Relaxed structures: CoNiGeSi

Films of CoNiGeSi with (100) faces were cut to different thicknesses. Each has the bulk's composition, and bare surfaces. Indices refer to the conventional cell of the ordered crystal (P21). The in-plane lattice was held at the bulk's, and all atoms relaxed.

CoNiGeSi (P21), relaxed in PBEsol (GPAW):
{"group": "P2_1", "cell": {"a": 4.512, "b": 4.533, "c": 4.524, "beta": 90.79}, "sites": [["Co", "2a", 0.3592, 0.6456, 0.6169], ["Ge", "2a", 0.1594, 0.1546, 0.5913], ["Ni", "2a", 0.1465, 0.3585, 0.097], ["Si", "2a", 0.3482, 0.8413, 0.0932]]}

The (100) surface of CoNiGeSi (P21), 4.5 Å film, relaxed in PBEsol (GPAW):
8
Lattice="4.5331 0 0 0 4.5243 0 0 0 16.1899" pbc="T T F"
Ge 3.828 1.772 6.551
Ni 2.93 4.052 6.8
Si 0.701 4.063 7.258
Co 1.607 1.812 7.415
Co 3.874 2.774 8.774
Si 2.968 0.524 8.932
Ni 0.663 0.534 9.389
Ge 1.561 2.814 9.639

The (100) surface of CoNiGeSi (P21), 9.0 Å film, relaxed in PBEsol (GPAW):
16
Lattice="4.5331 0 0 0 4.5243 0 0 0 20.7016" pbc="T T F"
Ge 3.789 1.748 6.457
Ni 2.905 3.978 6.744
Si 0.673 4.034 7.25
Co 1.583 1.686 7.497
Si 3.044 0.463 8.771
Co 3.904 2.76 8.797
Ge 1.592 2.725 9.582
Ni 0.642 0.472 9.715
Ni 2.908 4.177 10.987
Ge 3.859 1.924 11.12
Co 1.637 1.888 11.904
Si 0.777 4.185 11.93
Co 3.849 2.963 13.205
Si 2.94 0.615 13.452
Ni 0.639 0.67 13.958
Ge 1.523 2.901 14.244

The (100) surface of CoNiGeSi (P21), 13.5 Å film, relaxed in PBEsol (GPAW):
24
Lattice="4.5331 0 0 0 4.5243 0 0 0 25.2132" pbc="T T F"
Ge 3.773 1.757 6.428
Ni 2.894 3.978 6.729
Si 0.658 4.036 7.218
Co 1.574 1.691 7.494
Si 3.046 0.469 8.748
Co 3.898 2.77 8.795
Ge 1.586 2.736 9.574
Ni 0.643 0.484 9.712
Ni 2.905 4.162 11
Ge 3.848 1.931 11.072
Si 0.738 4.191 11.916
Co 1.635 1.816 11.981
Co 3.901 2.894 13.232
Si 3.005 0.52 13.297
Ge 1.581 2.779 14.141
Ni 0.639 0.548 14.213
Ni 2.91 4.227 15.502
Ge 3.852 1.975 15.64
Co 1.631 1.94 16.418
Si 0.779 4.241 16.465
Co 3.841 3.02 17.719
Si 2.925 0.675 17.995
Ni 0.628 0.732 18.484
Ge 1.507 2.953 18.785
